Relaxed structures: Sr2TiRuO6

In Sr2TiRuO6, one Sr atom in 8 was replaced by Na, Ba or La. All runs used one cell of 40 atoms, in which the atoms and the lattice relaxed.

Sr2TiRuO6 (P4/mmm), relaxed in LDA:
{"group": "P4/mmm", "cell": {"a": 5.477, "c": 3.813}, "sites": [["O", "1a", 0, 0, 0], ["O", "1c", 0.5, 0.5, 0], ["O", "4k", 0.248, 0.248, 0.5], ["Ru", "1d", 0.5, 0.5, 0.5], ["Sr", "2f", 0, 0.5, 0], ["Ti", "1b", 0, 0, 0.5]]}

Na substituting for Sr in Sr2TiRuO6 (P4/mmm), 1 in 8, relaxed in LDA:
{"group": "Fmmm", "cell": {"a": 10.927, "b": 10.928, "c": 15.211}, "sites": [["Na", "4a", 0, 0, 0], ["O", "8c", 0, 0.25, 0.25], ["O", "8d", 0.25, 0, 0.25], ["O", "8g", 0.2487, 0, 0.5], ["O", "8h", 0, 0.2455, 0.5], ["O", "32p", 0.1244, 0.1255, 0.3746], ["O", "32p", 0.1255, 0.1268, 0.1258], ["Ru", "16n", 0.2494, 0, 0.1243], ["Sr", "4b", 0, 0, 0.5], ["Sr", "8e", 0.25, 0.25, 0], ["Sr", "8f", 0.25, 0.25, 0.25], ["Sr", "8i", 0, 0, 0.2498], ["Ti", "16m", 0, 0.2474, 0.1243]]}

Ba substituting for Sr in Sr2TiRuO6 (P4/mmm), 1 in 8, relaxed in LDA:
{"group": "Fmmm", "cell": {"a": 10.969, "b": 10.996, "c": 15.291}, "sites": [["Ba", "4a", 0, 0, 0], ["O", "8c", 0, 0.25, 0.25], ["O", "8d", 0.25, 0, 0.25], ["O", "8g", 0.2469, 0, 0.5], ["O", "8h", 0, 0.2471, 0.5], ["O", "32p", 0.1235, 0.1253, 0.3744], ["O", "32p", 0.1257, 0.128, 0.1264], ["Ru", "16n", 0.2493, 0, 0.3746], ["Sr", "4b", 0, 0, 0.5], ["Sr", "8e", 0.25, 0.25, 0], ["Sr", "8f", 0.25, 0.25, 0.25], ["Sr", "8i", 0, 0, 0.2499], ["Ti", "16m", 0, 0.2486, 0.3745]]}

La substituting for Sr in Sr2TiRuO6 (P4/mmm), 1 in 8, relaxed in LDA:
{"group": "Fmmm", "cell": {"a": 10.955, "b": 10.982, "c": 15.254}, "sites": [["La", "4a", 0, 0, 0], ["O", "8c", 0, 0.25, 0.25], ["O", "8d", 0.25, 0, 0.25], ["O", "8g", 0.2445, 0, 0], ["O", "8h", 0, 0.2469, 0], ["O", "32p", 0.124, 0.1215, 0.1233], ["O", "32p", 0.127, 0.1239, 0.3758], ["Ru", "16m", 0, 0.25, 0.1251], ["Sr", "4b", 0, 0, 0.5], ["Sr", "8e", 0.25, 0.25, 0], ["Sr", "8f", 0.25, 0.25, 0.25], ["Sr", "8i", 0, 0, 0.2497], ["Ti", "16n", 0.2481, 0, 0.3747]]}
